Relaxed structures: Ta3O7F

In Ta3O7F, every Ta atom was replaced by Nb or Sb. Each began in the structure of Ta3O7F, and the atoms and the lattice relaxed within its symmetry.

Ta3O7F (Cmmm), relaxed in PBE (VASP):
{"group": "Cmmm", "cell": {"a": 6.505, "b": 10.802, "c": 3.875}, "sites": [["F", "2b", 0, 0.5, 0], ["O", "2d", 0, 0, 0.5], ["O", "4j", 0, 0.3139, 0.5], ["O", "8p", 0.1913, 0.1463, 0], ["Ta", "2a", 0, 0, 0], ["Ta", "4i", 0, 0.3019, 0]]}

Nb3O7F (Cmmm), unstable to distortion according to a learned potential, relaxed in PBE (VASP):
{"group": "Cmmm", "cell": {"a": 6.505, "b": 10.777, "c": 3.862}, "sites": [["F", "2b", 0, 0.5, 0], ["Nb", "2a", 0, 0, 0], ["Nb", "4i", 0, 0.3015, 0], ["O", "2d", 0, 0, 0.5], ["O", "4j", 0, 0.3141, 0.5], ["O", "8p", 0.1911, 0.1461, 0]]}

Sb3O7F (Cmmm), unstable to distortion according to a learned potential, relaxed in PBE (VASP):
{"group": "Cmmm", "cell": {"a": 6.507, "b": 10.983, "c": 3.833}, "sites": [["F", "2b", 0, 0.5, 0], ["O", "2d", 0, 0, 0.5], ["O", "4j", 0, 0.3229, 0.5], ["O", "8p", 0.1899, 0.147, 0], ["Sb", "2a", 0, 0, 0], ["Sb", "4i", 0, 0.3043, 0]]}
